Relaxed structures: Ca4Te3Se

One point defect at a time was put into Ca4Te3Se: Te-on-Se antisite; Te vacancy. The perfect cell has 32 atoms. Its lattice was held, and the atoms relaxed.

Ca4Te3Se (Pm-3m), relaxed in HSE06:
{"group": "Pm-3m", "cell": {"a": 6.282}, "sites": [["Ca", "1a", 0, 0, 0], ["Ca", "3c", 0, 0.5, 0.5], ["Se", "1b", 0.5, 0.5, 0.5], ["Te", "3d", 0, 0, 0.5]]}

Ca4Te3Se (Pm-3m), relaxed in r2SCAN:
{"group": "Pm-3m", "cell": {"a": 6.282}, "sites": [["Ca", "1a", 0, 0, 0], ["Ca", "3c", 0, 0.5, 0.5], ["Se", "1b", 0.5, 0.5, 0.5], ["Te", "3d", 0, 0, 0.5]]}

A neutral Te-on-Se antisite in Ca4Te3Se (Pm-3m), 32-atom cell, relaxed in HSE06:
{"group": "Im-3m", "cell": {"a": 12.564}, "sites": [["Ca", "8c", 0.25, 0.25, 0.25], ["Ca", "12d", 0, 0.25, 0.5], ["Ca", "12e", 0, 0, 0.2582], ["Se", "6b", 0, 0, 0.5], ["Te", "2a", 0, 0, 0], ["Te", "24h", 0, 0.2506, 0.2506]]}

A neutral Te-on-Se antisite in Ca4Te3Se (Pm-3m), 32-atom cell, relaxed in PBEsol:
{"group": "Im-3m", "cell": {"a": 12.398}, "sites": [["Ca", "8c", 0.25, 0.25, 0.25], ["Ca", "12d", 0, 0.25, 0.5], ["Ca", "12e", 0, 0, 0.2583], ["Se", "6b", 0, 0, 0.5], ["Te", "2a", 0, 0, 0], ["Te", "24h", 0, 0.2505, 0.2505]]}

A neutral Te-on-Se antisite in Ca4Te3Se (Pm-3m), 32-atom cell, relaxed in r2SCAN:
{"group": "Im-3m", "cell": {"a": 12.563}, "sites": [["Ca", "8c", 0.25, 0.25, 0.25], ["Ca", "12d", 0, 0.25, 0.5], ["Ca", "12e", 0, 0, 0.2583], ["Se", "6b", 0, 0, 0.5], ["Te", "2a", 0, 0, 0], ["Te", "24h", 0, 0.2506, 0.2506]]}

A neutral Te vacancy in Ca4Te3Se (Pm-3m), 32-atom cell, relaxed in HSE06:
{"group": "I4/mmm", "cell": {"a": 12.564, "c": 12.564}, "sites": [["Ca", "4d", 0, 0.5, 0.25], ["Ca", "4e", 0, 0, 0.257], ["Ca", "8f", 0.25, 0.25, 0.25], ["Ca", "8i", 0, 0.2501, 0], ["Ca", "8j", 0, 0.2431, 0.5], ["Se", "8h", 0.2485, 0.2485, 0.5], ["Te", "2a", 0, 0, 0], ["Te", "4c", 0, 0.5, 0], ["Te", "16n", 0, 0.2492, 0.2506]]}

A neutral Te vacancy in Ca4Te3Se (Pm-3m), 32-atom cell, relaxed in PBEsol:
{"group": "I4/mmm", "cell": {"a": 12.398, "c": 12.398}, "sites": [["Ca", "4d", 0, 0.5, 0.25], ["Ca", "4e", 0, 0, 0.2564], ["Ca", "8f", 0.25, 0.25, 0.25], ["Ca", "8i", 0, 0.2502, 0], ["Ca", "8j", 0, 0.2434, 0.5], ["Se", "8h", 0.2486, 0.2486, 0.5], ["Te", "2a", 0, 0, 0], ["Te", "4c", 0, 0.5, 0], ["Te", "16n", 0, 0.2493, 0.2506]]}

A neutral Te vacancy in Ca4Te3Se (Pm-3m), 32-atom cell, relaxed in r2SCAN:
{"group": "I4/mmm", "cell": {"a": 12.563, "c": 12.563}, "sites": [["Ca", "4d", 0, 0.5, 0.25], ["Ca", "4e", 0, 0, 0.2563], ["Ca", "8f", 0.25, 0.25, 0.25], ["Ca", "8i", 0, 0.2502, 0], ["Ca", "8j", 0, 0.2436, 0.5], ["Se", "8h", 0.2485, 0.2485, 0.5], ["Te", "2a", 0, 0, 0], ["Te", "4c", 0, 0.5, 0], ["Te", "16n", 0, 0.2492, 0.2507]]}
